Relaxed structures: Hf3S2SeTe3

One point defect at a time was put into Hf3S2SeTe3: Te-on-S antisite (site 2 of 2); Te vacancy (site 3 of 3); Hf vacancy (next to 3 S, 2 Se and 1 Te). The perfect cell has 27 atoms. Its lattice was held, and the atoms relaxed.

Hf3S2SeTe3 (Cm), relaxed in rVV10:
{"group": "Cm", "cell": {"a": 14.977, "b": 3.845, "c": 9.167, "beta": 106.71}, "sites": [["Hf", "2a", 0.0036, 0, 0.9903], ["Hf", "2a", 0.1676, 0.5, 0.3189], ["Hf", "2a", 0.343, 0, 0.6747], ["S", "2a", 0.1231, 0.5, 0.027], ["S", "2a", 0.4611, 0.5, 0.7008], ["Se", "2a", 0.371, 0, 0.9756], ["Te", "2a", 0.023, 0, 0.3176], ["Te", "2a", 0.1923, 0.5, 0.6515], ["Te", "2a", 0.3152, 0, 0.3437]]}

A neutral Te-on-S antisite (site 2 of 2) in Hf3S2SeTe3 (Cm), 27-atom cell, relaxed in r2SCAN+D3(BJ):
27
Lattice="2.7102 0 -8.7397 -7.4552 5.7221 0.0212 7.4552 5.7221 -0.0212" pbc="T T T"
Te 4.844 5.722 -8.696
S 4.435 1.878 -8.47
S 4.435 9.566 -8.47
Te 2.222 3.831 -6.002
Te 2.222 7.614 -6.002
Hf -3.135 3.821 -5.916
Te -5.264 5.722 -5.947
Hf 4.361 5.722 -5.879
Hf -3.135 7.623 -5.916
Te 6.456 3.789 -5.703
Te -1.018 5.722 -5.699
Te 6.456 7.655 -5.703
Te 3.838 5.722 -3.082
Te -3.635 3.816 -3.037
Te -3.635 7.629 -3.037
Hf -1.472 1.911 -2.842
Hf -1.478 5.722 -2.839
Hf -1.472 9.534 -2.842
S 0.189 3.807 -2.611
S 7.65 5.722 -2.6
S 0.189 7.637 -2.611
Se -1.866 1.894 -0.229
Se -1.805 5.722 -0.219
Se -1.866 9.551 -0.229
Hf 0.026 3.758 -0.094
Hf 0.026 7.686 -0.094
Hf -7.409 5.722 -0.044

A neutral Te-on-S antisite (site 2 of 2) in Hf3S2SeTe3 (Cm), 27-atom cell, relaxed in rVV10:
27
Lattice="2.6664 0 -8.7711 -7.4884 5.767 -0.0264 7.4884 5.767 0.0264" pbc="T T T"
Te 4.834 5.767 -8.733
S 4.422 1.894 -8.51
S 4.422 9.64 -8.51
Hf -3.18 3.851 -5.979
Te 2.169 3.858 -5.995
Te -5.346 5.767 -5.989
Hf -3.18 7.683 -5.979
Te 2.169 7.676 -5.995
Hf 4.344 5.767 -5.887
Te -1.032 5.767 -5.759
Te 6.475 3.819 -5.716
Te 6.475 7.715 -5.716
Te -3.702 3.844 -3.056
Te 3.812 5.767 -3.061
Te -3.702 7.69 -3.056
Hf -1.492 1.928 -2.863
Hf -1.506 5.767 -2.86
Hf -1.492 9.606 -2.863
S 0.19 3.84 -2.643
S 7.685 5.767 -2.585
S 0.19 7.694 -2.643
Se -1.903 1.907 -0.218
Se -1.844 5.767 -0.206
Se -1.903 9.627 -0.218
Hf 0.028 3.787 -0.097
Hf -7.431 5.767 -0.098
Hf 0.028 7.747 -0.097

A neutral Te vacancy (site 3 of 3) in Hf3S2SeTe3 (Cm), 27-atom cell, relaxed in r2SCAN+D3(BJ):
26
Lattice="2.7102 0 -8.7397 -7.4552 5.7221 0.0212 7.4552 5.7221 -0.0212" pbc="T T T"
S 4.498 9.537 -8.54
S 4.479 1.919 -8.448
S 4.479 5.71 -8.448
Hf -3.058 3.815 -5.997
Te 2.28 3.815 -5.98
Te -5.369 5.601 -5.987
Hf 4.125 5.976 -5.971
Te 2.086 7.751 -6.008
Hf -3.33 7.376 -5.95
Te 6.458 7.545 -5.763
Te -0.998 5.806 -5.742
Te -3.559 3.815 -3.088
Te 3.901 5.7 -3.127
Te -3.554 7.652 -3.106
Hf -1.416 1.916 -2.864
Hf -1.416 5.714 -2.864
S 0.261 3.815 -2.604
S 7.68 5.652 -2.627
S 0.224 7.7 -2.605
Hf -1.481 9.537 -2.545
Se -1.81 1.898 -0.256
Se -1.81 5.731 -0.256
Hf 0.071 3.815 -0.07
Hf -7.327 5.74 -0.052
Hf 0.128 7.612 -0.073
Se -1.865 9.537 -0.094

A neutral Te vacancy (site 3 of 3) in Hf3S2SeTe3 (Cm), 27-atom cell, relaxed in rVV10:
26
Lattice="2.6664 0 -8.7711 -7.4884 5.767 -0.0264 7.4884 5.767 0.0264" pbc="T T T"
S 4.49 9.612 -8.583
S 4.471 1.94 -8.488
S 4.471 5.75 -8.488
Hf -3.094 3.845 -6.065
Te 2.216 3.845 -5.981
Te -5.442 5.644 -6.032
Hf 4.109 6.006 -5.98
Hf -3.38 7.451 -6.006
Te 2.047 7.812 -6.006
Te -1.018 5.859 -5.802
Te 6.471 7.597 -5.775
Te -3.624 3.845 -3.11
Te 3.866 5.745 -3.096
Te -3.622 7.711 -3.123
Hf -1.444 1.932 -2.883
Hf -1.444 5.757 -2.883
S 0.259 3.845 -2.64
S 7.71 5.697 -2.615
S 0.222 7.759 -2.641
Hf -1.51 9.612 -2.564
Se -1.842 1.912 -0.244
Se -1.842 5.777 -0.244
Hf 0.082 3.845 -0.079
Hf -7.344 5.791 -0.109
Hf 0.145 7.666 -0.083
Se -1.895 9.612 -0.077

A neutral Hf vacancy (next to 3 S, 2 Se and 1 Te) in Hf3S2SeTe3 (Cm), 27-atom cell, relaxed in r2SCAN+D3(BJ) (doubtful: the cell, or its vacuum, may be too small for this result):
26
Lattice="2.7102 0 -8.7397 -7.4552 5.7221 0.0212 7.4552 5.7221 -0.0212" pbc="T T T"
S 4.266 1.867 -8.481
S 4.394 5.722 -8.541
S 4.266 9.577 -8.481
Hf 4.395 1.937 -6.14
Hf 4.395 9.507 -6.14
Te 2.228 3.748 -5.983
Hf 4.333 5.722 -6.008
Te 2.228 7.697 -5.983
Te 6.469 3.825 -5.82
Te 6.469 7.619 -5.82
Te -0.973 5.722 -5.691
Te -4.882 5.722 -4.989
Te 3.894 5.722 -3.185
Hf -1.3 1.794 -2.925
Hf -1.3 9.65 -2.925
Hf -1.296 5.722 -2.832
Te -3.554 3.839 -2.743
Te -3.554 7.605 -2.743
S 0.303 3.787 -2.634
S 0.303 7.657 -2.634
S 7.637 5.722 -2.434
Se -2.297 2.38 -0.614
Se -2.297 9.064 -0.614
Se -1.776 5.722 -0.224
Hf 0.046 3.779 -0.105
Hf 0.046 7.666 -0.105

A neutral Hf vacancy (next to 3 S, 2 Se and 1 Te) in Hf3S2SeTe3 (Cm), 27-atom cell, relaxed in rVV10 (doubtful: the cell, or its vacuum, may be too small for this result):
26
Lattice="2.6664 0 -8.7711 -7.4884 5.767 -0.0264 7.4884 5.767 0.0264" pbc="T T T"
S 4.376 5.767 -8.578
S 4.26 1.878 -8.528
S 4.26 9.656 -8.528
Hf 4.388 1.955 -6.16
Hf 4.388 9.579 -6.16
Te 2.184 3.777 -5.979
Hf 4.328 5.767 -6.019
Te 2.184 7.757 -5.979
Te 6.494 3.861 -5.82
Te 6.494 7.673 -5.82
Te -0.99 5.767 -5.747
Te -4.989 5.767 -5.095
Te 3.851 5.767 -3.153
Hf -1.333 1.806 -2.924
Hf -1.333 9.728 -2.924
Te -3.627 3.877 -2.807
Hf -1.321 5.767 -2.85
Te -3.627 7.657 -2.807
S 0.297 3.813 -2.664
S 0.297 7.721 -2.664
S 7.667 5.767 -2.395
Se -2.316 2.369 -0.569
Se -2.316 9.165 -0.569
Se -1.813 5.767 -0.216
Hf 0.057 3.799 -0.107
Hf 0.057 7.735 -0.107
